Crystal record: TiPtAl2 (Pmn21)

TiPtAl2 was derived from TiNiAl2 (Pmn21; itself made from TiSi by substitution) by replacing Ni by Pt.

How was it computed?
PBEsol: plane-wave DFT (VASP), gave the structure
PET-OMat-S: machine-learned potential, relaxed for itself

Computing times, on virtual CPUs of a shared server
Method | k-points | One run
PBEsol (VASP) | 10×8×7 | 4 min on 1 CPU
MS2 (VASP) | 10×8×7 | 5.8 min on 6 CPUs
PET-OMat-S | n/a | under 1 s on 1 CPU
One run is the wall time to compute the 8-atom cell from scratch, at fixed geometry with those k-points, plus any analysis of its bands, orbitals and charges, which differs between methods.

A machine-learned potential finds that this structure, once disturbed, distorts and gains at least 39 meV per atom. The density of states is a broadened average over interpolated bands, and can be 20% or more from the value at the Fermi level itself.

Where are the atoms?
The crystal is orthorhombic (Pmn21). Its primitive cell in extended XYZ format, in Å:
8
Lattice="4.3496 0 0 0 5.0376 0 0 0 5.4758" pbc="T T T"
Al 0 0.723 4.837
Al 2.175 1.583 0.666
Al 2.175 4.314 2.099
Al 0 3.455 3.404
Ti 2.175 1.772 3.418
Ti 0 3.265 0.68
Pt 0 0.848 2.03
Pt 2.175 4.19 4.768

What does the calculation predict?
Property | PBEsol | PET-OMat-S
Formation energy (eV/atom) | −0.720 | −0.709
Volume per atom (Å³) | 15.00 | 15.50
Bulk modulus (GPa) | n/a | 133
Density of states at E_F (states/eV per atom) | 0.67 | n/a

It has no band gap in PBEsol. The force field EAM has no result, as it relaxes the parent to another structure.

What is known of its stability?
At 0 K, PET-OMat-S finds it unstable, with imaginary vibration in a supercell of 64 atoms (down to 43i cm⁻¹).